Cubic Cs2MoZnF6 from first principles

This crystal was derived from Cs2MoHgF6 (Fm-3m) by replacing Hg by Zn.

Structure relaxed by PBE in a DFT program. Relaxed separately: the machine-learned potential MACE-MPA-0.

Computing times, on virtual CPUs of a shared Intel Xeon (Granite Rapids) server
Method | k-points | One run
PBE | 5×5×5 | 51 s on 1 CPU
r2SCAN | 5×5×5 | 2.3 min on 1 CPU
HSE06 | 3×3×3 | 2.5 min on 2 CPUs
MACE-MPA-0 | n/a | under 1 s on 1 CPU
One run is the wall time to compute the 10-atom cell from scratch, at fixed geometry with those k-points, plus any analysis of its bands, orbitals and charges, which differs between methods.

A machine-learned potential finds that this structure, once disturbed, distorts and gains at least 28 meV per atom. The density of states is a broadened average over interpolated bands, and can be 20% or more from the value at the Fermi level itself. Bulk Cs2MoZnF6 was computed with parallel spins. At its relaxed geometry under PBE, the lower of two antiparallel starts ends within 15 meV per magnetic atom, so the true order is left open.

data_Cs2MoZnF6
_symmetry_space_group_name_H-M 'Fm-3m'
_symmetry_Int_Tables_number 225
_cell_length_a 9.858
_cell_length_b 9.858
_cell_length_c 9.858
_cell_angle_alpha 90
_cell_angle_beta 90
_cell_angle_gamma 90
loop_
_atom_site_label
_atom_site_fract_x
_atom_site_fract_y
_atom_site_fract_z
F1 0 0 0.2004
Mo1 0 0 0
Cs1 0.25 0.25 0.25
Zn1 0 0 0.5

Property | PBE | MACE-MPA-0
Formation energy (eV/atom) | −2.292 | n/a
Spin moment per atom (μB) | 0.20 | n/a
Volume per atom (Å³) | 23.95 | 24.60
Density of states at E_F (states/eV per atom) | 0.77 | n/a
Highest phonon at Γ (cm⁻¹) | 558 | 476

It has no band gap in PBE, and the states at the Fermi level are mainly Mo d and F p.

At 0 K, PBE finds it unstable, with imaginary vibration at the zone centre (down to 66i cm⁻¹).